Computed properties of NaAgGa8 (C2/m)

NaAgGa8 was derived from NaLiGa8 (C2/m; itself made from NaGa4 by substitution) by replacing Li by Ag.

How was it computed?
GPAW relaxed the cell in PBEsol, with GPAW's PBE PAW data sets, plane waves to 550 eV, Gaussian smearing of 0.1 eV.

Computing times, on virtual CPUs of a shared Intel Xeon (Granite Rapids) server
Method | k-points | One run
PBEsol (GPAW) | 8×8×4 | 2.2 min on 6 CPUs
One run is the wall time to compute the 10-atom cell from scratch, at fixed geometry with those k-points, plus any analysis of its bands, orbitals and charges, which differs between methods.

An atom moved by 0.9 Å as the cell relaxed, so its bonds may not be those that it was built with. The cell's proportions changed by 28% as it relaxed. The density of states is a broadened average over interpolated bands, and can be 20% or more from the value at the Fermi level itself.

Where are the atoms?
The crystal is monoclinic (C2/m). Its primitive cell in extended XYZ format, in Å:
10
Lattice="5.6435 -2.3499 0.5047 5.6435 2.3499 0.5047 -2.0975 0 7.0367" pbc="T T T"
Ag 0 0 0
Na -1.049 0 3.518
Ga 2.035 0 2.013
Ga 4.799 0 1.63
Ga 6.713 0 3.453
Ga 8.771 0 1.659
Ga 0.419 0 6.387
Ga 2.477 0 4.593
Ga 4.39 0 6.416
Ga 7.154 0 6.033

What does the calculation predict?
Method | Formation energy (eV/atom) | Volume per atom (Å³) | Density of states at E_F (states/eV per atom)
PBEsol | −0.037 | 19.16 | 0.27

It has no band gap in PBEsol, and the states at the Fermi level are mainly Ga p and Ga s. With 10×10×5 k-points in place of 8×8×4, PBEsol gives a density of states at E_F of 0.36 states/eV per atom. r2SCAN in our DFT code has no result, as it relaxes the crystal to another structure. rSCAN in the program GPAW has no result, as it relaxes the crystal to another structure.